Relaxed structures: BP

Biaxial strain was applied to BP in the (110) plane. Positive strain is tensile. The atoms and the rest of the lattice relaxed, so that the only stress is the imposed one.

BP (F-43m), relaxed in r2SCAN (VASP):
{"group": "F-43m", "cell": {"a": 4.532}, "sites": [["B", "4a", 0, 0, 0], ["P", "4c", 0.25, 0.25, 0.25]]}

BP (F-43m), relaxed in BLYP (Quantum ESPRESSO):
{"group": "F-43m", "cell": {"a": 4.604}, "sites": [["B", "4a", 0, 0, 0], ["P", "4c", 0.25, 0.25, 0.25]]}

BP (F-43m), relaxed in TM (VASP):
{"group": "F-43m", "cell": {"a": 4.51}, "sites": [["B", "4a", 0, 0, 0], ["P", "4d", 0.25, 0.25, 0.75]]}

BP (F-43m), -1% biaxial strain in the (110) plane, relaxed in r2SCAN (VASP):
{"group": "Imm2", "cell": {"a": 3.173, "b": 3.212, "c": 4.487}, "sites": [["B", "2a", 0, 0, 0.9995], ["P", "2b", 0, 0.5, 0.7505]]}

BP (F-43m), -1% biaxial strain in the (110) plane, relaxed in PBEsol (GPAW):
{"group": "Imm2", "cell": {"a": 3.166, "b": 3.207, "c": 4.477}, "sites": [["B", "2a", 0, 0, 0.9994], ["P", "2b", 0, 0.5, 0.7506]]}

BP (F-43m), -1% biaxial strain in the (110) plane, relaxed in BLYP (Quantum ESPRESSO):
{"group": "Imm2", "cell": {"a": 3.223, "b": 3.262, "c": 4.557}, "sites": [["B", "2a", 0, 0, 0.9996], ["P", "2b", 0, 0.5, 0.7504]]}

BP (F-43m), -1% biaxial strain in the (110) plane, relaxed in TM (VASP):
{"group": "Imm2", "cell": {"a": 3.157, "b": 3.198, "c": 4.465}, "sites": [["B", "2a", 0, 0, 0.9993], ["P", "2b", 0, 0.5, 0.7507]]}

BP (F-43m), -2% biaxial strain in the (110) plane, relaxed in r2SCAN (VASP):
{"group": "Imm2", "cell": {"a": 3.141, "b": 3.221, "c": 4.441}, "sites": [["B", "2a", 0, 0, 0.9988], ["P", "2b", 0, 0.5, 0.7512]]}

BP (F-43m), -2% biaxial strain in the (110) plane, relaxed in PBEsol (GPAW):
{"group": "Imm2", "cell": {"a": 3.134, "b": 3.218, "c": 4.432}, "sites": [["B", "2a", 0, 0, 0.9986], ["P", "2b", 0, 0.5, 0.7514]]}

BP (F-43m), -2% biaxial strain in the (110) plane, relaxed in BLYP (Quantum ESPRESSO):
{"group": "Imm2", "cell": {"a": 3.19, "b": 3.27, "c": 4.511}, "sites": [["B", "2a", 0, 0, 0.9991], ["P", "2b", 0, 0.5, 0.7509]]}

BP (F-43m), -2% biaxial strain in the (110) plane, relaxed in TM (VASP):
{"group": "Imm2", "cell": {"a": 3.125, "b": 3.209, "c": 4.42}, "sites": [["B", "2a", 0, 0, 0.9986], ["P", "2b", 0, 0.5, 0.7514]]}

BP (F-43m), -3% biaxial strain in the (110) plane, relaxed in r2SCAN (VASP):
{"group": "Imm2", "cell": {"a": 3.108, "b": 3.231, "c": 4.396}, "sites": [["B", "2a", 0, 0, 0.0019], ["P", "2b", 0, 0.5, 0.2481]]}

BP (F-43m), -3% biaxial strain in the (110) plane, relaxed in PBEsol (GPAW):
{"group": "Imm2", "cell": {"a": 3.102, "b": 3.229, "c": 4.387}, "sites": [["B", "2a", 0, 0, 0.9977], ["P", "2b", 0, 0.5, 0.7523]]}

BP (F-43m), -3% biaxial strain in the (110) plane, relaxed in BLYP (Quantum ESPRESSO):
{"group": "Imm2", "cell": {"a": 3.157, "b": 3.279, "c": 4.465}, "sites": [["B", "2a", 0, 0, 0.9985], ["P", "2b", 0, 0.5, 0.7515]]}

BP (F-43m), -3% biaxial strain in the (110) plane, relaxed in TM (VASP):
{"group": "Imm2", "cell": {"a": 3.093, "b": 3.22, "c": 4.375}, "sites": [["B", "2a", 0, 0, 0.9977], ["P", "2b", 0, 0.5, 0.7523]]}

BP (F-43m), -3% biaxial strain in the (110) plane, other dimensions held, relaxed in r2SCAN (VASP):
{"group": "Imm2", "cell": {"a": 3.108, "b": 3.205, "c": 4.396}, "sites": [["B", "2a", 0, 0, 0.0015], ["P", "2b", 0, 0.5, 0.2485]]}

BP (F-43m), -3% biaxial strain in the (110) plane, other dimensions held, relaxed in PBEsol (GPAW):
{"group": "Imm2", "cell": {"a": 3.102, "b": 3.198, "c": 4.387}, "sites": [["B", "2a", 0, 0, 0.9982], ["P", "2b", 0, 0.5, 0.7518]]}

BP (F-43m), -3% biaxial strain in the (110) plane, other dimensions held, relaxed in TM (VASP):
{"group": "Imm2", "cell": {"a": 3.093, "b": 3.189, "c": 4.375}, "sites": [["B", "2a", 0, 0, 0.9982], ["P", "2b", 0, 0.5, 0.7518]]}
